Relaxed structures: TaNi2S3

Sheets with different numbers of layers were taken from layered TaNi2S3, stacked as in the bulk. Each sheet stands free in vacuum, and its atoms and in-plane lattice relaxed.

TaNi2S3 (P21/m), relaxed in rev-vdW-DF2 (VASP):
{"group": "P2_1/m", "cell": {"a": 6.524, "b": 3.447, "c": 9.244, "beta": 100.65}, "sites": [["Ni", "2e", 0.0744, 0.75, 0.4243], ["Ni", "2e", 0.4076, 0.25, 0.9134], ["S", "2e", 0.0503, 0.25, 0.8275], ["S", "2e", 0.2823, 0.25, 0.5097], ["S", "2e", 0.4246, 0.25, 0.164], ["Ta", "2e", 0.2272, 0.75, 0.7049]]}

A sheet of TaNi2S3 (P21/m), 1 layer, relaxed in r2SCAN+D3(BJ) (VASP):
12
Lattice="10.2453 0 0 0 3.43 0 0 0 16.194" pbc="T T F"
S 4.5 0.857 6.485
S 1.094 2.572 6.56
S 7.781 2.572 6.71
Ni 3.292 2.572 7.249
Ta 5.763 2.572 7.923
Ni 7.82 0.857 8.094
Ni 9.622 2.572 8.1
Ta 1.434 0.857 8.271
Ni 3.905 0.857 8.944
S 9.661 0.857 9.484
S 6.103 0.857 9.634
S 2.697 2.572 9.709

A sheet of TaNi2S3 (P21/m), 1 layer, relaxed in rev-vdW-DF2 (VASP):
12
Lattice="10.2698 0 0 0 3.4263 0 0 0 16.194" pbc="T T F"
S 4.533 0.857 6.463
S 1.09 2.57 6.538
S 7.796 2.57 6.685
Ni 3.295 2.57 7.242
Ta 5.773 2.57 7.924
Ni 7.836 0.857 8.098
Ni 9.647 2.57 8.096
Ta 1.441 0.857 8.27
Ni 3.919 0.857 8.952
S 9.687 0.857 9.509
S 6.124 0.857 9.656
S 2.681 2.57 9.731

A sheet of TaNi2S3 (P21/m), 2 layers, relaxed in r2SCAN+D3(BJ) (VASP):
24
Lattice="10.2332 0 0 0 3.4438 0 0 0 21.9561" pbc="T T F"
S 4.493 0.861 6.511
S 1.086 2.583 6.534
S 7.761 2.583 6.716
Ni 3.28 2.583 7.231
Ta 5.758 2.583 7.942
Ni 7.807 0.861 8.1
Ni 9.609 2.583 8.08
Ta 1.423 0.861 8.239
Ni 3.914 0.861 8.94
S 9.643 0.861 9.457
S 6.101 0.861 9.646
S 2.693 2.583 9.644
S 1.45 0.861 12.313
S 8.276 2.583 12.31
S 4.734 2.583 12.499
Ni 0.23 2.583 13.016
Ta 2.721 2.583 13.717
Ni 4.768 0.861 13.876
Ni 6.57 2.583 13.856
Ta 8.618 0.861 14.015
Ni 0.863 0.861 14.726
S 6.616 0.861 15.241
S 3.057 0.861 15.422
S 9.884 2.583 15.445

A sheet of TaNi2S3 (P21/m), 2 layers, relaxed in rev-vdW-DF2 (VASP):
24
Lattice="10.267 0 0 0 3.4392 0 0 0 21.9561" pbc="T T F"
S 4.546 0.86 6.467
S 1.097 2.579 6.499
S 7.798 2.579 6.679
Ni 3.303 2.579 7.2
Ta 5.786 2.579 7.925
Ni 7.847 0.86 8.094
Ni 9.656 2.579 8.066
Ta 1.444 0.86 8.226
Ni 3.938 0.86 8.924
S 9.693 0.86 9.476
S 6.135 0.86 9.655
S 2.691 2.579 9.662
S 1.466 0.86 12.294
S 8.29 2.579 12.301
S 4.731 2.579 12.48
Ni 0.219 2.579 13.032
Ta 2.713 2.579 13.731
Ni 4.769 0.86 13.89
Ni 6.577 2.579 13.862
Ta 8.638 0.86 14.031
Ni 0.854 0.86 14.756
S 6.627 0.86 15.277
S 3.06 0.86 15.458
S 9.878 2.579 15.49
